Relaxed structures: MgPt4Pd4

In MgPt4Pd4, a fraction x of the Pd atoms was replaced by Ni. Every composition used one cell of 9 atoms with 4 of these sites, and the atoms and the lattice relaxed.

MgPt4Pd4 (I4/mmm), relaxed in PBEsol (our DFT code):
{"group": "I4/mmm", "cell": {"a": 8.327, "c": 3.841}, "sites": [["Mg", "2a", 0, 0, 0], ["Pd", "8h", 0.166, 0.166, 0.5], ["Pt", "8i", 0, 0.3326, 0]]}

MgPt4Pd4 (I4/mmm), relaxed in vdW-DF2 (VASP):
{"group": "I4/mmm", "cell": {"a": 8.751, "c": 4.002}, "sites": [["Mg", "2a", 0, 0, 0], ["Pd", "8h", 0.1643, 0.1643, 0.5], ["Pt", "8i", 0, 0.3311, 0]]}

MgPt4Pd4 (I4/mmm), relaxed in HSE06 (our DFT code):
{"group": "I4/mmm", "cell": {"a": 8.46, "c": 3.775}, "sites": [["Mg", "2a", 0, 0, 0], ["Pd", "8h", 0.1652, 0.1652, 0.5], ["Pt", "8i", 0, 0.3329, 0]]}

MgPt4NiPd3 (Fmm2), spin-polarized, relaxed in HSE06 (our DFT code) (doubtful):
{"group": "Fmm2", "cell": {"a": 3.83, "b": 11.686, "c": 11.864}, "sites": [["Mg", "4a", 0, 0, 0.9971], ["Ni", "4a", 0, 0, 0.6715], ["Pd", "4a", 0, 0, 0.3333], ["Pd", "8c", 0, 0.1634, 0.5025], ["Pt", "8c", 0, 0.1607, 0.1654], ["Pt", "8c", 0, 0.1662, 0.8312]]}

MgPt4Ni2Pd2 (Imm2), spin-polarized, relaxed in vdW-DF2 (VASP) (doubtful):
{"group": "Imm2", "cell": {"a": 3.982, "b": 8.529, "c": 8.491}, "sites": [["Mg", "2a", 0, 0, 0.9973], ["Ni", "4d", 0, 0.3345, 0.6708], ["Pd", "4d", 0, 0.3331, 0.3387], ["Pt", "2a", 0, 0, 0.3129], ["Pt", "2a", 0, 0, 0.6656], ["Pt", "4d", 0, 0.3259, 0.0026]]}

MgPt4Ni3Pd (Fmm2), spin-polarized, relaxed in HSE06 (our DFT code) (doubtful):
{"group": "Fmm2", "cell": {"a": 3.849, "b": 11.746, "c": 11.299}, "sites": [["Mg", "4a", 0, 0, 0.0002], ["Ni", "4a", 0, 0, 0.6698], ["Ni", "8c", 0, 0.1707, 0.501], ["Pd", "4a", 0, 0, 0.3378], ["Pt", "8c", 0, 0.1644, 0.1583], ["Pt", "8c", 0, 0.167, 0.8369]]}

MgPt4Ni4 (I4/mmm), spin-polarized, relaxed in vdW-DF2 (VASP):
{"group": "I4/mmm", "cell": {"a": 8.315, "c": 3.871}, "sites": [["Mg", "2a", 0, 0, 0], ["Ni", "8h", 0.169, 0.169, 0.5], ["Pt", "8i", 0, 0.3188, 0]]}

MgPt4Ni4 (I4/mmm), spin-polarized, relaxed in r2SCAN (our DFT code) (doubtful):
{"group": "I4/mmm", "cell": {"a": 8.015, "c": 3.739}, "sites": [["Mg", "2a", 0, 0, 0], ["Ni", "8h", 0.1706, 0.1706, 0.5], ["Pt", "8i", 0, 0.3215, 0]]}

MgPt4Ni4 (I4/mmm), spin-polarized, relaxed in HSE06 (our DFT code) (doubtful):
{"group": "I4/mmm", "cell": {"a": 8.209, "c": 3.675}, "sites": [["Mg", "2a", 0, 0, 0], ["Ni", "8h", 0.1719, 0.1719, 0.5], ["Pt", "8i", 0, 0.3232, 0]]}
